Relaxed structures: GaAl6As5Sb2

Biaxial strain was applied to GaAl6As5Sb2 in the (0001) plane. Positive strain is tensile. Indices refer to the conventional cell of the ordered crystal (R3m). The atoms and the rest of the lattice relaxed, so that the only stress is the imposed one.

GaAl6As5Sb2 (R3m), -1.6% biaxial strain in the (0001) plane, relaxed in PBEsol (VASP):
{"group": "R3m", "cell": {"a": 4.048, "c": 71.223}, "sites": [["Al", "3a", 0, 0, 0.0008], ["Al", "3a", 0, 0, 0.2882], ["Al", "3a", 0, 0, 0.4257], ["Al", "3a", 0, 0, 0.5692], ["Al", "3a", 0, 0, 0.7133], ["Al", "3a", 0, 0, 0.8569], ["As", "3a", 0, 0, 0.3912], ["As", "3a", 0, 0, 0.5347], ["As", "3a", 0, 0, 0.6787], ["As", "3a", 0, 0, 0.8223], ["As", "3a", 0, 0, 0.9662], ["Ga", "3a", 0, 0, 0.1443], ["Sb", "3a", 0, 0, 0.1074], ["Sb", "3a", 0, 0, 0.251]]}

GaAl6As5Sb2 (R3m), -0.8% biaxial strain in the (0001) plane, relaxed in PBEsol (VASP):
{"group": "R3m", "cell": {"a": 4.081, "c": 70.911}, "sites": [["Al", "3a", 0, 0, 0.0008], ["Al", "3a", 0, 0, 0.2883], ["Al", "3a", 0, 0, 0.4258], ["Al", "3a", 0, 0, 0.5693], ["Al", "3a", 0, 0, 0.7134], ["Al", "3a", 0, 0, 0.857], ["As", "3a", 0, 0, 0.3911], ["As", "3a", 0, 0, 0.5347], ["As", "3a", 0, 0, 0.6786], ["As", "3a", 0, 0, 0.8223], ["As", "3a", 0, 0, 0.9661], ["Ga", "3a", 0, 0, 0.1444], ["Sb", "3a", 0, 0, 0.1073], ["Sb", "3a", 0, 0, 0.2509]]}

GaAl6As5Sb2 (R3m), +0.8% biaxial strain in the (0001) plane, relaxed in PBEsol (VASP):
{"group": "Cm", "cell": {"a": 7.182, "b": 4.147, "c": 23.558, "beta": 95.83}, "sites": [["Al", "2a", 0.0009, 0, 0.003], ["Al", "2a", 0.0695, 0.5, 0.7086], ["Al", "2a", 0.2135, 0.5, 0.1406], ["Al", "2a", 0.2884, 0, 0.8654], ["Al", "2a", 0.3572, 0.5, 0.5715], ["Al", "2a", 0.426, 0, 0.278], ["As", "2a", 0.0345, 0.5, 0.6036], ["As", "2a", 0.1784, 0.5, 0.0354], ["As", "2a", 0.3223, 0.5, 0.4664], ["As", "2a", 0.391, 0, 0.1729], ["As", "2a", 0.4659, 0.5, 0.8978], ["Ga", "2a", 0.1447, 0, 0.4336], ["Sb", "2a", 0.107, 0, 0.3211], ["Sb", "2a", 0.2506, 0, 0.752]]}

GaAl6As5Sb2 (R3m), +1.6% biaxial strain in the (0001) plane, relaxed in PBEsol (VASP):
{"group": "Cm", "cell": {"a": 7.239, "b": 4.18, "c": 23.464, "beta": 95.9}, "sites": [["Al", "2a", 0.001, 0, 0.0032], ["Al", "2a", 0.0696, 0.5, 0.7089], ["Al", "2a", 0.2136, 0.5, 0.1409], ["Al", "2a", 0.2885, 0, 0.8656], ["Al", "2a", 0.3573, 0.5, 0.5718], ["Al", "2a", 0.4261, 0, 0.2783], ["As", "2a", 0.0345, 0.5, 0.6034], ["As", "2a", 0.1784, 0.5, 0.0352], ["As", "2a", 0.3222, 0.5, 0.4663], ["As", "2a", 0.3909, 0, 0.1727], ["As", "2a", 0.4658, 0.5, 0.8975], ["Ga", "2a", 0.1447, 0, 0.4338], ["Sb", "2a", 0.1069, 0, 0.3207], ["Sb", "2a", 0.2505, 0, 0.7517]]}

GaAl6As5Sb2 (R3m), +1.6% biaxial strain in the (0001) plane, other dimensions held, relaxed in PBEsol (VASP):
{"group": "Cm", "cell": {"a": 7.239, "b": 4.18, "c": 23.659, "beta": 95.85}, "sites": [["Al", "2a", 0.0009, 0, 0.003], ["Al", "2a", 0.0696, 0.5, 0.7088], ["Al", "2a", 0.2135, 0.5, 0.1407], ["Al", "2a", 0.2884, 0, 0.8653], ["Al", "2a", 0.3572, 0.5, 0.5716], ["Al", "2a", 0.4261, 0, 0.2782], ["As", "2a", 0.0346, 0.5, 0.6036], ["As", "2a", 0.1784, 0.5, 0.0354], ["As", "2a", 0.3223, 0.5, 0.4664], ["As", "2a", 0.391, 0, 0.173], ["As", "2a", 0.4659, 0.5, 0.8977], ["Ga", "2a", 0.1447, 0, 0.4336], ["Sb", "2a", 0.107, 0, 0.3209], ["Sb", "2a", 0.2506, 0, 0.7518]]}
